Computed properties of Cs4LiI5 (R-3m)

This crystal was modelled from Na4LiI5 (R-3m) by replacing Na by Cs.

r2SCAN: meta-GGA DFT (our DFT code), gave the structure
HSE06: hybrid DFT (VASP), at the r2SCAN geometry
PBEsol: plane-wave DFT (our DFT code), relaxed for itself
HISS+SOC: hybrid DFT (our DFT code), at the r2SCAN geometry

Computing times, on virtual CPUs of a shared AMD EPYC server
Method | k-points | One run
r2SCAN (our DFT code) | 5×5×5 | 84 s on 1 CPU
PBEsol (our DFT code) | 5×5×5 | 64 s on 1 CPU
r2SCAN+SOC (our DFT code) | 5×5×5 | 49 s on 4 CPUs
HSE06 (VASP) | 3×3×3 | not given
HISS+SOC (our DFT code) | 3×3×3 | 94 s on 8 CPUs
One run is the wall time to compute the 10-atom cell from scratch, at fixed geometry with those k-points, plus any analysis of its bands, orbitals and charges, which differs between methods.

A machine-learned potential finds that this structure, once disturbed, distorts and gains at least 32 meV per atom. The formation energy's elemental references include the I2 molecule. HISS is a doubly range-separated hybrid on PBE, with exact exchange only at middle range.

The crystal is trigonal (R-3m). Its primitive cell in extended XYZ format, in Å:
10
Lattice="5.1692 0 0 -2.5846 -4.4766 0 0 2.9844 -22.3656" pbc="T T T"
Li 0 0 0
Cs 2.585 -1.492 -8.766
Cs 0 0 -13.6
Cs 2.585 1.492 -18.431
Cs 0 -2.984 -3.935
I 2.585 1.492 -11.183
I 2.585 -1.492 -16.016
I 0 0 -6.349
I 2.585 -1.492 -1.515
I 0 0 -20.85

Cs has 6 I at 3.84 Å; Li has 6 I at 3.35 Å.

Property | r2SCAN | HSE06 | PBEsol | HISS+SOC
Band gap (eV) | 4.16 | 4.53 | 3.56 | 4.60
Formation energy (eV/atom) | −1.764 | n/a | −1.591 | n/a
Volume per atom (Å³) | 51.76 | n/a | 48.65 | n/a
Harmonic-mean electron mass (m_e) | 0.358 | n/a | 0.332 | n/a
Mean electronic permittivity | 2.81 | n/a | 3.12 | n/a
Highest TO phonon at Γ (cm⁻¹) | 197 | n/a | 201 | n/a

In r2SCAN the gap is nearly direct; the valence edge is mainly I p; the conduction edge is mainly Cs s and I s.

At 0 K, r2SCAN finds it unstable, with imaginary vibration at the zone centre (down to 120i cm⁻¹).